Crystal record: Dy2Co3Ga9 (Cmcm)

The starting structure is Materials Project mp-1193482.

Method
VASP relaxed the atoms and the lattice in PBE, with PBE PAW potentials (Co, Ga_d, Dy_3), a 520 eV cutoff, Gaussian smearing of 0.1 eV and 4×4×3 k-points along the computed cell's own vectors. The spins are collinear and spin–orbit coupling is left out, so no moment has an orbital part. An atom's moment is the part within a sphere round it, so the atoms' moments needn't add up to the cell's.

Computing times, on virtual CPUs of a shared Intel Xeon server
Method | k-points | Work | Runs | Total CPU time
PBE (VASP) | 4×4×3 | 1 cell of 28 atoms, relaxed | 4 | 6.2 h
A total includes any relaxation, mostly from another method's geometry, and further runs for band edges, spin states, other properties or references, whose cells and meshes can differ.

The 4f electrons of Dy are frozen in the core, as in Dy³⁺, so no computed moment includes theirs. By Hund's rules the free ion has 10 μB, from spin and orbit together, and a crystal's field can lower that. The PBE formation energy is against the pure elements, each relaxed by the same method, and has no fitted corrections. In a test on known compounds, such values lay typically 0.05 eV per atom from measured enthalpies, and over 0.18 in one case of ten. It doesn't show whether the crystal is stable against other compounds.

Structure
The crystal is orthorhombic, Cmcm (No. 63), with a = 12.739 Å, b = 7.390 Å, c = 9.427 Å. These and the sites are of the conventional cell, and the computed one has 28 atoms.

Element | Site | Position | Spin moment in PBE, without the 4f electrons of Dy (μB)
Co | 4a | 0, 0, 0 | 0.00
Co | 8e | 0.3292, 0, 0 | 0.00
Ga | 16h | 0.3329, 0.3329, 0.0717 | 0.00
Ga | 8f | 0, 0.3336, 0.0578 | 0.00
Ga | 4c | 0, 0.1210, 3/4 | 0.00
Ga | 8g | 0.3930, 0.0565, 1/4 | 0.00
Dy | 8g | 0.1644, 0.1671, 1/4 | 0.00

Results
Net spin moment of the 28-atom cell, without the 4f electrons of Dy: PBE gives 0.00 μB
Formation energy: PBE gives −0.481 eV/atom
Volume: PBE gives 15.85 Å³ per atom

In PBE the state given has no atom with a moment of 0.1 μB or more, and no gap or one of under 0.1 eV. Its spins started with sizes of 2.5 μB on Co. The crystal was first relaxed from a start with parallel spins, and two other patterns of signs were then tried at that geometry. Both ended with much the same moments as the first. An order that wasn't tried may lie lower. The relaxation kept the symmetry of the atoms and their starting spins. Any distortions of under 0.02 Å were then averaged out.